Relaxed structures: Pt2Se3Te

Sheets with different numbers of (001) layers were taken from layered Pt2Se3Te, stacked as in the bulk. Indices refer to the conventional cell of the ordered crystal (P21/m). On the hexagonal axes of the simpler crystal in which Se and Te aren't told apart, (001) is of the type {0001}. Each sheet stands free in vacuum, and its atoms and in-plane lattice relaxed.

Pt2Se3Te (P21/m), relaxed in r2SCAN+D3(BJ):
{"group": "P2_1/m", "cell": {"a": 6.594, "b": 3.817, "c": 10.48, "beta": 90.15}, "sites": [["Pt", "2e", 0.2428, 0.25, 0.7625], ["Pt", "2e", 0.2491, 0.25, 0.2401], ["Se", "2e", 0.0808, 0.75, 0.8882], ["Se", "2e", 0.0842, 0.75, 0.3588], ["Se", "2e", 0.4187, 0.75, 0.1213], ["Te", "2e", 0.41, 0.75, 0.6255]]}

Pt2Se3Te (P21/m), relaxed in rVV10:
{"group": "P2_1/m", "cell": {"a": 6.755, "b": 3.906, "c": 10.513, "beta": 90.32}, "sites": [["Pt", "2e", 0.2418, 0.25, 0.7618], ["Pt", "2e", 0.2502, 0.25, 0.2409], ["Se", "2e", 0.0802, 0.75, 0.8893], ["Se", "2e", 0.0855, 0.75, 0.362], ["Se", "2e", 0.4192, 0.75, 0.1194], ["Te", "2e", 0.4085, 0.75, 0.6234]]}

A sheet of Pt2Se3Te (P21/m), 1 layer, relaxed in r2SCAN+D3(BJ):
12
Lattice="6.5274 0 0 0 3.7707 0 0 0 21.1843" pbc="T T F"
Se 6.032 0.943 6.292
Se 2.76 2.828 6.404
Pt 1.65 0.943 7.68
Pt 4.969 2.828 7.65
Se 0.569 2.828 8.938
Te 3.871 0.943 9.108
Te 2.6 2.828 12.076
Se 5.901 0.943 12.247
Pt 1.502 0.943 13.534
Pt 4.821 2.828 13.505
Se 3.71 0.943 14.78
Se 0.438 2.828 14.892

A sheet of Pt2Se3Te (P21/m), 1 layer, relaxed in rVV10:
12
Lattice="6.6761 0 0 0 3.8586 0 0 0 21.1843" pbc="T T F"
Se 6.158 0.965 6.334
Se 2.807 2.894 6.446
Pt 1.674 0.965 7.748
Pt 5.069 2.894 7.713
Se 0.567 2.894 9.027
Te 3.95 0.965 9.191
Te 2.668 2.894 11.993
Se 6.051 0.965 12.157
Pt 4.944 2.894 13.437
Pt 1.549 0.965 13.472
Se 3.812 0.965 14.738
Se 0.46 2.894 14.85

A sheet of Pt2Se3Te (P21/m), 2 layers, relaxed in r2SCAN+D3(BJ):
24
Lattice="6.5601 0 0 0 3.7912 0 0 0 31.6968" pbc="T T F"
Se 6.064 0.948 6.288
Se 2.774 2.843 6.401
Pt 4.995 2.843 7.637
Pt 1.658 0.948 7.669
Se 0.573 2.843 8.914
Te 3.893 0.948 9.078
Te 2.654 2.843 11.883
Se 5.972 0.948 12.054
Pt 1.553 0.948 13.337
Pt 4.884 2.843 13.311
Se 3.767 0.948 14.562
Se 0.485 2.843 14.664
Se 5.961 0.948 17.032
Se 2.679 2.843 17.135
Pt 1.562 0.948 18.386
Pt 4.893 2.843 18.36
Se 0.475 2.843 19.643
Te 3.793 0.948 19.814
Te 2.554 2.843 22.619
Se 5.874 0.948 22.783
Pt 4.788 2.843 24.028
Pt 1.451 0.948 24.059
Se 3.673 0.948 25.296
Se 0.382 2.843 25.409

A sheet of Pt2Se3Te (P21/m), 2 layers, relaxed in rVV10:
24
Lattice="6.717 0 0 0 3.8834 0 0 0 31.6968" pbc="T T F"
Se 6.199 0.971 6.346
Se 2.826 2.913 6.455
Pt 1.687 0.971 7.749
Pt 5.105 2.913 7.714
Se 0.575 2.913 9.017
Te 3.977 0.971 9.172
Te 2.709 2.913 11.853
Se 6.11 0.971 12.013
Pt 1.583 0.971 13.325
Pt 4.995 2.913 13.295
Se 3.853 0.971 14.58
Se 0.49 2.913 14.675
Se 6.111 0.971 17.021
Se 2.747 2.913 17.117
Pt 1.605 0.971 18.402
Pt 5.017 2.913 18.372
Se 0.49 2.913 19.684
Te 3.891 0.971 19.844
Te 2.623 2.913 22.525
Se 6.026 0.971 22.68
Pt 4.914 2.913 23.948
Pt 1.496 0.971 23.983
Se 3.774 0.971 25.242
Se 0.402 2.913 25.35

A sheet of Pt2Se3Te (P21/m), 3 layers, relaxed in r2SCAN+D3(BJ):
36
Lattice="6.5726 0 0 0 3.7989 0 0 0 42.2092" pbc="T T F"
Se 6.081 0.95 6.303
Se 2.783 2.849 6.415
Pt 5.01 2.849 7.648
Pt 1.666 0.95 7.68
Se 0.578 2.849 8.921
Te 3.905 0.95 9.083
Te 2.67 2.849 11.852
Se 5.996 0.95 12.022
Pt 1.569 0.95 13.301
Pt 4.906 2.849 13.274
Se 3.787 0.95 14.522
Se 0.497 2.849 14.625
Se 5.985 0.95 16.988
Se 2.696 2.849 17.089
Pt 1.576 0.95 18.339
Pt 4.916 2.849 18.312
Se 0.488 2.849 19.59
Te 3.811 0.95 19.758
Te 2.59 2.849 22.452
Se 5.914 0.95 22.619
Pt 1.486 0.95 23.897
Pt 4.825 2.849 23.87
Se 3.706 0.95 25.12
Se 0.417 2.849 25.222
Se 5.904 0.95 27.584
Se 2.614 2.849 27.687
Pt 1.496 0.95 28.936
Pt 4.833 2.849 28.908
Se 0.405 2.849 30.187
Te 3.731 0.95 30.357
Te 2.497 2.849 33.126
Se 5.823 0.95 33.288
Pt 4.736 2.849 34.529
Pt 1.392 0.95 34.561
Se 3.618 0.95 35.794
Se 0.321 2.849 35.906

A sheet of Pt2Se3Te (P21/m), 3 layers, relaxed in rVV10:
36
Lattice="6.7288 0 0 0 3.8914 0 0 0 42.2092" pbc="T T F"
Se 6.212 0.973 6.347
Se 2.834 2.919 6.456
Pt 1.692 0.973 7.746
Pt 5.117 2.919 7.711
Se 0.579 2.919 9.011
Te 3.987 0.973 9.164
Te 2.72 2.919 11.83
Se 6.127 0.973 11.989
Pt 1.592 0.973 13.297
Pt 5.01 2.919 13.267
Se 3.867 0.973 14.549
Se 0.496 2.919 14.644
Se 6.129 0.973 16.982
Se 2.76 2.919 17.076
Pt 5.034 2.919 18.33
Pt 1.615 0.973 18.358
Se 0.5 2.919 19.64
Te 3.904 0.973 19.796
Te 2.649 2.919 22.413
Se 6.053 0.973 22.57
Pt 1.519 0.973 23.88
Pt 4.939 2.919 23.851
Se 3.794 0.973 25.133
Se 0.425 2.919 25.227
Se 6.058 0.973 27.565
Se 2.687 2.919 27.66
Pt 1.544 0.973 28.943
Pt 4.961 2.919 28.912
Se 0.427 2.919 30.22
Te 3.834 0.973 30.38
Te 2.567 2.919 33.045
Se 5.975 0.973 33.198
Pt 1.437 0.973 34.498
Pt 4.861 2.919 34.463
Se 3.72 0.973 35.753
Se 0.341 2.919 35.862
